Relaxed structures: Ge4As2BrI

In Ge4As2BrI, every As atom was replaced by P or Sb. Each began in the structure of Ge4As2BrI, and the atoms and the lattice relaxed within its symmetry.

Ge4P2BrI (Cm), held on the lattice of Ge4As2BrI, relaxed in PBEsol (GPAW):
{"group": "Cm", "cell": {"a": 13.443, "b": 3.981, "c": 7.277, "beta": 102.59}, "sites": [["Br", "2a", 0.4979, 0.5, 0.9924], ["Ge", "2a", 0.1055, 0, 0.4467], ["Ge", "2a", 0.1443, 0.5, 0.8001], ["Ge", "2a", 0.3801, 0.5, 0.6271], ["Ge", "2a", 0.3924, 0, 0.1608], ["I", "2a", 0.2451, 0.5, 0.2414], ["P", "2a", 0.2449, 0, 0.7257], ["P", "2a", 0.4898, 0, 0.5058]]}
